Relaxed structures: V2Pt2S3Se5

In V2Pt2S3Se5, one V atom in 4 (next to 3 S and 3 Se) was replaced by Cr or Sb. All runs used one cell of 24 atoms, in which the atoms and the lattice relaxed.

V2Pt2S3Se5 (P1), spin-polarized, relaxed in r2SCAN+rVV10:
24
Lattice="1.6578 3.5476 -5.6204 -1.6568 3.5473 5.6205 10.481 -1.7723 5.7576" pbc="T T T"
Pt 0.888 1.774 -2.641
Pt 0.888 5.321 -2.641
S 2.073 3.547 -1.456
Pt 6.39 1.775 -1.143
V 0.166 3.547 -0.304
S 7.585 3.548 0.08
S 4.37 1.775 0.233
V 5.628 3.548 1.153
Se 1.098 1.773 1.293
Se 1.099 5.321 1.293
Se 10.427 1.776 1.664
Se 6.557 1.774 2.766
Se 6.558 5.322 2.766
Se 3.801 0.001 3.022
Se 3.801 3.548 3.022
S 0.415 3.547 4.165
Se 9.228 0.002 4.45
Pt 4.733 1.774 4.477
Se 9.228 3.549 4.45
V -1.491 3.547 5.317
S 5.928 3.548 5.7
S 2.713 1.774 5.853
V 3.971 3.548 6.773
Se 8.77 1.775 7.284

V2Pt2S3Se5 (P1), spin-polarized, relaxed in rVV10:
24
Lattice="1.6787 3.5967 -5.7589 -1.677 3.5963 5.7592 10.3015 -1.7955 5.8083" pbc="T T T"
Pt 0.88 1.798 -2.695
Pt 0.881 5.395 -2.695
S 2.077 3.596 -1.47
Pt 6.331 1.8 -1.23
V 0.16 3.596 -0.306
S 7.539 3.597 0.043
S 4.292 1.8 0.213
V 5.563 3.598 1.117
Se 1.101 1.798 1.32
Se 1.101 5.394 1.32
Se 10.22 1.802 1.609
Se 6.506 1.8 2.76
Se 6.507 5.396 2.76
Se 3.704 0.002 3.02
Se 3.705 3.598 3.02
S 0.399 3.596 4.289
Se 9.015 0.003 4.506
Pt 4.654 1.8 4.529
Se 9.016 3.6 4.506
V -1.518 3.596 5.453
S 5.861 3.597 5.802
S 2.614 1.8 5.972
V 3.885 3.598 6.876
Se 8.542 1.801 7.369

Cr substituting for V (next to 3 S and 3 Se) in V2Pt2S3Se5 (P1), 1 in 4, spin-polarized, relaxed in r2SCAN+rVV10:
24
Lattice="1.6468 3.5454 -5.6895 -1.6476 3.5455 5.6895 10.4017 -1.7737 5.8294" pbc="T T T"
Pt 0.865 1.772 -2.637
Pt 0.86 5.318 -2.629
S 2.028 3.544 -1.422
Pt 6.396 1.789 -1.271
V 0.123 3.542 -0.263
S 7.551 3.545 -0.021
S 4.449 1.779 0.202
V 5.585 3.545 1.023
Se 1.057 1.778 1.343
Se 1.063 5.312 1.338
Se 10.321 1.773 1.74
Se 6.595 1.834 2.753
Se 6.594 5.257 2.752
Se 3.659 0 3.033
Se 3.814 3.545 2.99
S 0.397 3.547 4.258
Pt 4.749 1.756 4.419
Se 9.123 -0.006 4.545
Se 9.125 3.548 4.574
V -1.506 3.547 5.433
S 5.773 3.546 5.686
S 2.802 1.766 5.892
Cr 3.914 3.546 7.122
Se 8.669 1.77 7.433

Cr substituting for V (next to 3 S and 3 Se) in V2Pt2S3Se5 (P1), 1 in 4, spin-polarized, relaxed in rVV10:
24
Lattice="1.667 3.6018 -5.8318 -1.6691 3.6006 5.8306 10.1888 -1.8044 5.8749" pbc="T T T"
Pt 0.862 1.801 -2.708
Pt 0.849 5.402 -2.695
S 2.028 3.6 -1.453
Pt 6.318 1.816 -1.353
V 0.119 3.595 -0.273
S 7.486 3.6 -0.053
S 4.351 1.801 0.181
V 5.495 3.601 0.993
Se 1.059 1.807 1.366
Se 1.07 5.395 1.355
Se 10.081 1.798 1.67
Se 6.515 5.35 2.75
Se 6.517 1.848 2.751
Se 3.563 -0.002 3.039
Se 3.697 3.599 3.003
S 0.379 3.603 4.369
Pt 4.65 1.783 4.478
Se 8.888 -0.009 4.582
Se 8.882 3.601 4.626
V -1.525 3.606 5.571
S 5.677 3.601 5.789
S 2.682 1.796 6.01
Cr 3.813 3.598 7.232
Se 8.408 1.795 7.505

Sb substituting for V (next to 3 S and 3 Se) in V2Pt2S3Se5 (P1), 1 in 4, spin-polarized, relaxed in r2SCAN+rVV10:
24
Lattice="1.6472 3.5617 -5.7924 -1.6527 3.6484 5.8451 10.4852 -1.7663 5.9526" pbc="T T T"
Pt 0.862 1.784 -2.683
Pt 0.85 5.39 -2.652
S 1.997 3.587 -1.455
V 0.142 3.622 -0.197
S 7.515 3.463 -0.086
S 4.583 1.848 0.058
V 5.655 3.698 1.28
Se 1.036 1.821 1.395
Se 1.042 5.425 1.415
Sb 5.592 0.053 1.469
Se 10.407 1.827 1.841
Se 6.672 1.947 2.929
Se 6.77 5.361 2.861
Se 3.753 3.549 3.081
Se 3.625 -0.003 3.202
S 0.349 3.635 4.359
Pt 4.816 5.375 4.423
Pt 4.756 1.768 4.521
Se 9.24 0.059 4.708
Se 9.238 3.664 4.755
V -1.507 3.682 5.617
S 5.816 3.596 5.667
S 2.814 1.838 5.993
Se 8.762 1.868 7.658

Sb substituting for V (next to 3 S and 3 Se) in V2Pt2S3Se5 (P1), 1 in 4, spin-polarized, relaxed in rVV10:
24
Lattice="1.7323 3.6807 -5.8696 -1.7301 3.681 5.8703 10.2703 -1.8343 5.8113" pbc="T T T"
Pt 0.89 1.836 -2.714
Pt 0.881 5.525 -2.699
Pt 6.383 1.859 -1.458
S 2.013 3.677 -1.466
V 0.138 3.666 -0.233
S 7.599 3.684 -0.16
S 4.401 1.977 0.032
V 5.673 3.684 0.97
Se 1.044 1.849 1.399
Se 1.054 5.511 1.387
Se 10.228 1.851 1.608
Se 6.613 2.017 2.763
Se 6.613 5.35 2.763
Se 3.695 3.685 2.936
Se 3.415 0.004 3.145
Pt 4.652 1.829 4.412
S 0.318 3.684 4.404
Se 9.01 -0.001 4.54
Se 9.019 3.694 4.594
V -1.567 3.694 5.635
S 5.752 3.685 5.619
S 2.67 1.711 5.901
Sb 3.755 3.684 7.259
Se 8.481 1.842 7.484
